Mg2FeGaO5 (Ima2)

The starting structure is that of Ca2Ga2O5 (Ima2), with the Ga on one of its sites replaced by Fe, and Ca replaced by Mg.

VASP relaxed the atoms and the lattice in PBE+U, with PBE PAW potentials (O, Mg, Fe_pv, Ga_d), a 520 eV cutoff, Gaussian smearing of 0.05 eV, U = 5.3 eV on Fe d and 5×5×5 k-points along the computed cell's own vectors. r2SCAN was run once at that geometry, with no U, from the same starting spins. The spins are collinear and spin–orbit coupling is left out, so no moment has an orbital part. An atom's moment is the part within a sphere round it, so the atoms' moments needn't add up to the cell's. In a test, such moments on V to Ni lay typically 0.2 to 0.4 μB from measured ordered moments. In a test, a search of spin orders like the one below ended with antiparallel spins for three in four known antiferromagnets, and with parallel ones for seven in eight ferromagnets.

Computing times, on virtual CPUs of a shared server
Method | k-points | Work | Runs | Total CPU time
PBE+U (VASP) | 5×5×5 | 1 cell of 18 atoms, relaxed | 5 | 66 min
r2SCAN (VASP) | 5×5×5 | 1 cell of 18 atoms, fixed geometry | 1 | 40 min
A total includes any relaxation, mostly from another method's geometry, and further runs for band edges, spin states, other properties or references, whose cells and meshes can differ.

The PBE+U formation energy is against the pure elements, each relaxed by the same method but with no U on Fe. It includes the fitted corrections of Wang et al. (2021) that the Materials Project uses: −0.687 eV for each O and −2.256 eV for each Fe. In a test on known compounds, such values lay typically 0.05 eV per atom from measured enthalpies, and over 0.18 in one case of ten. It doesn't show whether the crystal is stable against other compounds.

The crystal is orthorhombic (Ima2). Its 18-atom cell in extended XYZ format, in Å:
18
Lattice="0 0 5.315 0 5.2768 0 -6.9125 2.6384 2.6575" pbc="T T T"
O -6.285 3.88 6.686
O -0.628 4.035 4.029
O -6.285 4.035 4.029
O -0.628 3.88 1.371
O -3.456 4.59 4.827
O -3.456 3.325 2.17
O -1.962 6.008 2.273
O -4.951 1.907 4.93
O -4.951 6.008 2.273
O -1.962 1.907 4.93
Mg -5.283 5.275 5.536
Mg -1.63 2.641 2.878
Mg -5.283 2.641 2.878
Mg -1.63 5.275 5.536
Fe 0 0 2.667
Fe 0 2.638 0.01
Ga -3.456 2.786 5.594
Ga -3.456 5.129 2.937

Spin moments in μB, in the same order of atoms:
PBE+U: 0.02 0.02 −0.02 −0.02 0.00 0.00 0.06 0.06 −0.06 −0.06 0.00 0.00 0.00 0.00 4.23 −4.23 0.00 0.00
r2SCAN: 0.03 0.03 −0.03 −0.03 0.00 0.00 0.07 0.07 −0.07 −0.07 0.00 0.00 0.00 0.00 4.01 −4.01 0.00 0.00

Property | Method and value
Net spin moment of the 18-atom cell | PBE+U gives 0.00 μB, r2SCAN gives 0.00 μB
Formation energy | PBE+U gives −2.378 eV/atom
Volume | PBE+U gives 10.77 Å³ per atom

In PBE+U the state given has antiparallel spins that cancel, and a gap at the computed k-points. Its spins started with sizes of 5 μB on Fe. The crystal was first relaxed from a start with parallel spins, and one other pattern of signs was then tried at that geometry. That lay 145 meV per atom of Fe below the first state, so it was relaxed in its turn and is the one given. The first had parallel spins, with a net moment of 10.00 μB for this cell. An order that wasn't tried may lie lower. The relaxation kept the symmetry of the atoms and their starting spins. Any distortions of under 0.02 Å were then averaged out.